Relaxed structures: MnCo2NiB2

In MnCo2NiB2, every Mn atom was replaced by Fe or Pt. Each began in the structure of MnCo2NiB2, and the atoms and the lattice relaxed within its symmetry.

MnCo2NiB2 (Cm), spin-polarized, relaxed in LAK (VASP) (doubtful):
{"group": "Cm", "cell": {"a": 7.224, "b": 4.25, "c": 5.153, "beta": 134.39}, "sites": [["B", "4b", 0.0053, 0.2384, 0.9992], ["Co", "2a", 0.3239, 0.5, 0.4926], ["Co", "2a", 0.3336, 0, 0.1683], ["Mn", "2a", 0.1634, 0, 0.5035], ["Ni", "2a", 0.1687, 0.5, 0.8372]]}

FeCo2NiB2 (Cm), spin-polarized, relaxed in LAK (VASP) (doubtful):
{"group": "Cm", "cell": {"a": 7.136, "b": 4.125, "c": 5.166, "beta": 133.33}, "sites": [["B", "4b", 0.0032, 0.2525, 0.0028], ["Co", "2a", 0.1584, 0, 0.8196], ["Co", "2a", 0.33, 0, 0.497], ["Fe", "2a", 0.1698, 0.5, 0.5091], ["Ni", "2a", 0.3354, 0.5, 0.1689]]}

PtCo2NiB2 (Cm), held on the lattice of MnCo2NiB2, spin-polarized, relaxed in PBEsol (VASP):
{"group": "Cm", "cell": {"a": 6.895, "b": 4.141, "c": 4.962, "beta": 133.79}, "sites": [["B", "4b", 0.0052, 0.254, 0.9968], ["Co", "2a", 0.1702, 0, 0.8398], ["Co", "2a", 0.3226, 0, 0.4936], ["Ni", "2a", 0.3348, 0.5, 0.169], ["Pt", "2a", 0.162, 0.5, 0.504]]}
